Relaxed structures: TiRuO3

Films of TiRuO3 were cut with (001), (010), (100) or (110) faces. Each has the bulk's composition, and bare surfaces. Indices refer to the conventional cell of the ordered crystal (P21/m). The in-plane lattice was held at the bulk's, and all atoms relaxed.

The (001) surface of TiRuO3 (P21/m), 13.4 Å film, relaxed in HSE06:
20
Lattice="5.4282 0 0 0 3.0974 0 0 0 26.0284" pbc="T T F"
O 5.242 2.323 6.405
Ti 4.956 0.774 7.344
O 1.03 0.774 8.525
O 3.809 2.323 8.52
Ru 1.978 2.323 9.496
Ru 4.719 0.774 9.697
O 2.848 0.774 10.646
O 0.252 2.323 10.639
Ti 1.825 2.323 11.823
O 1.308 0.774 12.811
O 3.308 2.323 13.218
Ti 2.79 0.774 14.205
O 4.363 0.774 15.39
O 1.767 2.323 15.382
Ru 5.325 2.323 16.331
Ru 2.637 0.774 16.533
O 0.806 0.774 17.508
O 3.585 2.323 17.504
Ti 5.087 2.323 18.684
O 4.801 0.774 19.623

The (001) surface of TiRuO3 (P21/m), 13.4 Å film, relaxed in PBEsol:
20
Lattice="5.4703 0 0 0 3.1351 0 0 0 26.0284" pbc="T T F"
O 5.366 2.351 6.524
Ti 5.031 0.784 7.431
O 1.092 0.784 8.639
O 3.839 2.351 8.621
Ru 2.023 2.351 9.569
Ru 4.771 0.784 9.739
O 2.921 0.784 10.633
O 0.237 2.351 10.63
Ti 1.855 2.351 11.847
O 1.312 0.784 12.808
O 3.339 2.351 13.221
Ti 2.796 0.784 14.182
O 4.414 0.784 15.398
O 1.73 2.351 15.395
Ru 5.35 2.351 16.289
Ru 2.628 0.784 16.46
O 0.812 0.784 17.407
O 3.559 2.351 17.389
Ti 5.09 2.351 18.597
O 4.755 0.784 19.504

The (001) surface of TiRuO3 (P21/m), 13.4 Å film, relaxed in r2SCAN:
20
Lattice="5.4716 0 0 0 3.1338 0 0 0 26.0284" pbc="T T F"
O 5.313 2.35 6.463
Ti 4.997 0.783 7.383
O 1.054 0.783 8.575
O 3.816 2.35 8.562
Ru 1.991 2.35 9.533
Ru 4.746 0.783 9.723
O 2.883 0.783 10.647
O 0.222 2.35 10.645
Ti 1.832 2.35 11.84
O 1.311 0.783 12.819
O 3.341 2.35 13.21
Ti 2.82 0.783 14.189
O 4.43 0.783 15.384
O 1.769 2.35 15.382
Ru 5.378 2.35 16.305
Ru 2.661 0.783 16.496
O 0.836 0.783 17.467
O 3.598 2.35 17.453
Ti 5.127 2.35 18.645
O 4.811 0.783 19.566

The (010) surface of TiRuO3 (P21/m), 11.0 Å film, relaxed in HSE06:
35
Lattice="7.1344 0.0521 0 -1.6148 5.1823 0 0 0 22.4053" pbc="T T F"
Ru 0.23 1.672 6.333
O 5.485 2.291 6.373
O 2.17 4.401 6.504
O 1.067 0.013 6.818
Ti 4.87 0.627 6.931
Ti 0.929 4.511 7.901
O 3.504 1.124 8.087
O 0.277 2.57 8.094
Ru 5.782 3.827 8.065
O 4.206 5.196 8.372
Ru -0.375 1.327 9.642
O 5.132 2.661 9.638
O 1.879 4.262 9.624
O -0.625 4.961 9.617
Ti 4.457 0.821 9.732
O 5.845 0.227 11.203
O 3.301 1.077 11.203
O 0.201 2.544 11.203
Ru 5.708 3.863 11.203
Ti 0.818 4.401 11.203
Ti 4.457 0.821 12.673
Ru -0.375 1.327 12.763
O 5.132 2.661 12.768
O 1.879 4.262 12.781
O -0.625 4.961 12.789
O 4.206 5.196 14.034
O 3.504 1.124 14.318
O 0.277 2.57 14.311
Ru 5.782 3.827 14.341
Ti 0.929 4.511 14.504
Ti 4.87 0.627 15.474
O 1.067 0.013 15.587
O 2.17 4.401 15.902
O 5.485 2.291 16.032
Ru 0.23 1.672 16.072

The (010) surface of TiRuO3 (P21/m), 11.0 Å film, relaxed in PBEsol:
35
Lattice="7.0336 0 0 -1.6306 5.2216 0 0 0 22.4053" pbc="T T F"
Ru -0.009 1.494 6.33
O 5.356 2.542 6.518
O 2.163 4.422 6.454
O 1.091 0.063 6.92
Ti 4.866 0.657 6.873
Ti 0.98 4.494 7.865
Ru 5.687 3.811 8.044
O 3.443 1.088 8.096
O 0.216 2.509 8.052
O 4.137 5.136 8.37
Ru -0.392 1.327 9.623
O 5.064 2.676 9.613
O 1.828 4.223 9.613
Ti 4.376 0.762 9.7
O -0.673 5.016 9.655
O 5.833 0.172 11.203
O 3.251 1.044 11.203
O 0.143 2.511 11.203
Ru 5.593 3.843 11.203
Ti 0.756 4.429 11.203
Ti 4.376 0.762 12.706
Ru -0.392 1.327 12.783
O 5.064 2.676 12.792
O 1.828 4.223 12.792
O -0.673 5.016 12.75
O 4.137 5.136 14.036
O 3.443 1.088 14.31
O 0.216 2.509 14.354
Ru 5.687 3.811 14.361
Ti 0.98 4.494 14.541
O 1.091 0.063 15.485
Ti 4.866 0.657 15.532
O 5.356 2.542 15.887
O 2.163 4.422 15.951
Ru -0.009 1.494 16.075

The (010) surface of TiRuO3 (P21/m), 11.0 Å film, relaxed in r2SCAN:
35
Lattice="7.0642 0.0398 0 -1.6082 5.23 0 0 0 22.4053" pbc="T T F"
Ru 0.04 1.552 6.284
O 5.383 2.505 6.49
O 2.164 4.449 6.469
O 1.072 0.052 6.864
Ti 4.848 0.649 6.881
Ti 0.954 4.532 7.899
O 0.258 2.542 8.029
Ru 5.718 3.836 8.036
O 3.456 1.125 8.093
O 4.164 5.203 8.356
Ru -0.359 1.332 9.618
O 5.094 2.7 9.621
O 1.886 4.261 9.615
O -0.601 5.019 9.626
Ti 4.41 0.811 9.708
O 5.839 0.218 11.203
O 3.268 1.068 11.203
O 0.207 2.53 11.203
Ru 5.657 3.885 11.203
Ti 0.814 4.431 11.203
Ti 4.41 0.811 12.697
Ru -0.359 1.332 12.787
O 5.094 2.7 12.784
O 1.886 4.261 12.791
O -0.601 5.019 12.779
O 4.164 5.203 14.049
O 3.456 1.125 14.312
O 0.258 2.542 14.377
Ru 5.718 3.836 14.369
Ti 0.954 4.532 14.506
O 1.072 0.052 15.542
Ti 4.848 0.649 15.525
O 5.383 2.505 15.915
O 2.164 4.449 15.936
Ru 0.04 1.552 16.121

The (100) surface of TiRuO3 (P21/m), 10.4 Å film, relaxed in HSE06:
20
Lattice="3.0974 0 0 0 7.1344 0 0 0 23.2349" pbc="T T F"
O 0.774 5.371 6.519
Ru 2.323 5.74 7.47
O 0.774 1.872 8.021
Ti 2.323 0.762 8.41
O 0.774 6.645 8.937
O 2.323 4.361 9.174
Ti 0.774 2.908 9.795
O 2.323 1.817 10.101
Ru 0.774 5.162 10.367
O 2.323 5.748 11.571
O 0.774 3.559 11.664
Ru 2.323 4.144 12.868
O 0.774 0.355 13.134
Ti 2.323 6.399 13.44
O 0.774 4.946 14.061
O 2.323 2.661 14.298
Ti 0.774 1.41 14.825
O 2.323 0.3 15.214
Ru 0.774 3.567 15.765
O 2.323 3.936 16.716

The (100) surface of TiRuO3 (P21/m), 10.4 Å film, relaxed in PBEsol:
20
Lattice="3.1351 0 0 0 7.0336 0 0 0 23.2349" pbc="T T F"
O 0.784 5.332 6.497
Ru 2.351 5.683 7.449
O 0.784 1.892 8.014
Ti 2.351 0.781 8.388
O 0.784 6.548 8.934
O 2.351 4.375 9.169
Ti 0.784 2.865 9.79
O 2.351 1.795 10.113
Ru 0.784 5.091 10.347
O 2.351 5.639 11.528
O 0.784 3.537 11.707
Ru 2.351 4.085 12.887
O 0.784 0.347 13.122
Ti 2.351 6.311 13.445
O 0.784 4.801 14.066
O 2.351 2.628 14.301
Ti 0.784 1.36 14.847
O 2.351 0.25 15.221
Ru 0.784 3.492 15.786
O 2.351 3.844 16.738

The (100) surface of TiRuO3 (P21/m), 10.4 Å film, relaxed in r2SCAN:
20
Lattice="3.1338 0 0 0 7.0642 0 0 0 23.2349" pbc="T T F"
O 0.783 5.296 6.478
Ru 2.35 5.67 7.432
O 0.783 1.883 8.002
Ti 2.35 0.762 8.372
O 0.783 6.573 8.915
O 2.35 4.347 9.158
Ti 0.783 2.864 9.79
O 2.35 1.784 10.1
Ru 0.783 5.11 10.349
O 2.35 5.689 11.539
O 0.783 3.527 11.695
Ru 2.35 4.105 12.886
O 0.783 0.367 13.135
Ti 2.35 6.351 13.444
O 0.783 4.868 14.077
O 2.35 2.643 14.32
Ti 0.783 1.389 14.863
O 2.35 0.268 15.233
Ru 0.783 3.545 15.803
O 2.35 3.919 16.757

The (110) surface of TiRuO3 (P21/m), 10.8 Å film, relaxed in HSE06:
40
Lattice="7.1344 0.0446 0 -1.6148 6.0374 0 0 0 23.4654" pbc="T T F"
O 3.063 0.633 6.608
O 5.01 3.174 6.937
O 5.81 0.593 7.428
Ti 4.249 1.467 7.723
Ru 5.153 4.879 7.651
Ru -0.445 2.411 7.782
Ti 0.447 5.755 7.839
O 0.64 4.022 8.448
O 1.157 1.233 8.578
O 3.506 0.262 9.03
O 3.571 2.76 9.193
O 5.277 5.076 9.631
O 6.111 2.247 9.689
Ti 2.582 1.399 10.237
Ru -0.227 3.97 10.347
Ru 0.319 0.848 10.421
Ti 4.612 3.431 10.596
O 0.331 5.797 11.115
O 1.166 2.644 11.22
O 3.699 1.988 11.654
O 3.477 4.467 11.811
O 6.01 3.811 12.245
O 6.845 0.658 12.35
Ti 2.564 3.024 12.87
Ru -0.277 5.562 13.044
Ru 0.268 2.44 13.119
Ti 4.594 5.055 13.228
O 1.899 1.378 13.834
O 1.065 4.208 13.776
O 3.605 3.695 14.273
O 5.285 0.155 14.436
O -1.116 5.177 14.887
O -0.599 2.388 15.017
Ti 6.729 0.7 15.626
Ru 0.487 3.999 15.683
Ti 2.927 4.987 15.743
Ru 2.023 1.575 15.815
O 1.366 5.862 16.037
O 2.166 3.281 16.528
O 4.113 5.821 16.858

The (110) surface of TiRuO3 (P21/m), 10.8 Å film, relaxed in PBEsol:
40
Lattice="7.0336 0 0 -1.6306 6.0905 0 0 0 23.4654" pbc="T T F"
O 2.998 0.631 6.585
O 5.008 3.193 6.891
O 5.795 0.596 7.457
Ru 5.054 4.927 7.648
Ti 4.18 1.471 7.703
Ru -0.422 2.481 7.791
Ti 0.319 5.78 7.797
O 0.65 4.048 8.521
O 1.153 1.315 8.559
O 3.472 0.232 9.019
O 3.534 2.771 9.16
O 5.189 5.117 9.632
O 6.076 2.218 9.696
Ti 2.581 1.376 10.181
Ru 0.336 0.853 10.395
Ru -0.241 4.001 10.359
Ti 4.52 3.446 10.617
O 1.104 2.662 11.203
O 0.273 5.813 11.154
O 3.658 1.975 11.654
O 3.376 4.481 11.811
O 6.76 0.642 12.312
O 5.929 3.793 12.262
Ti 2.513 3.01 12.848
Ru 0.241 2.454 13.107
Ru -0.336 5.602 13.07
Ti 4.453 5.079 13.284
O 1.845 1.338 13.834
O 0.958 4.237 13.769
O 3.5 3.684 14.306
O 5.192 0.133 14.446
O 6.383 2.407 14.944
O -1.153 5.14 14.907
Ti 6.715 0.675 15.669
Ru 0.422 3.974 15.674
Ru 1.98 1.529 15.817
Ti 2.853 4.985 15.763
O 1.239 5.859 16.008
O 2.026 3.263 16.575
O 4.035 5.825 16.881

The (110) surface of TiRuO3 (P21/m), 10.8 Å film, relaxed in r2SCAN:
40
Lattice="7.0642 0.0341 0 -1.6082 6.097 0 0 0 23.4654" pbc="T T F"
O 3.05 0.63 6.579
O 5.028 3.205 6.894
O 5.822 0.633 7.415
Ru 5.119 4.949 7.612
Ti 4.221 1.483 7.703
Ru -0.386 2.482 7.762
Ti 0.409 5.779 7.794
O 0.705 4.051 8.496
O 1.189 1.271 8.556
O 3.522 0.248 9.022
O 3.549 2.785 9.169
O 5.233 5.14 9.606
O 6.096 2.264 9.665
Ti 2.603 1.38 10.204
Ru -0.211 4.009 10.35
Ru 0.336 0.856 10.396
Ti 4.555 3.482 10.604
O 0.328 5.831 11.146
O 1.153 2.665 11.214
O 3.698 1.999 11.658
O 3.398 4.506 11.807
O 6.767 0.673 12.32
O 5.943 3.839 12.251
Ti 2.54 3.023 12.861
Ru 0.242 2.462 13.116
Ru -0.305 5.615 13.069
Ti 4.493 5.125 13.261
O 0.999 4.24 13.8
O 1.862 1.364 13.86
O 3.546 3.72 14.297
O 5.182 0.16 14.443
O -1.158 5.199 14.909
O 6.391 2.454 14.969
Ti 6.686 0.725 15.672
Ru 0.417 3.988 15.704
Ti 2.874 5.021 15.762
Ru 1.976 1.556 15.853
O 1.274 5.872 16.05
O 2.068 3.3 16.571
O 4.045 5.875 16.887
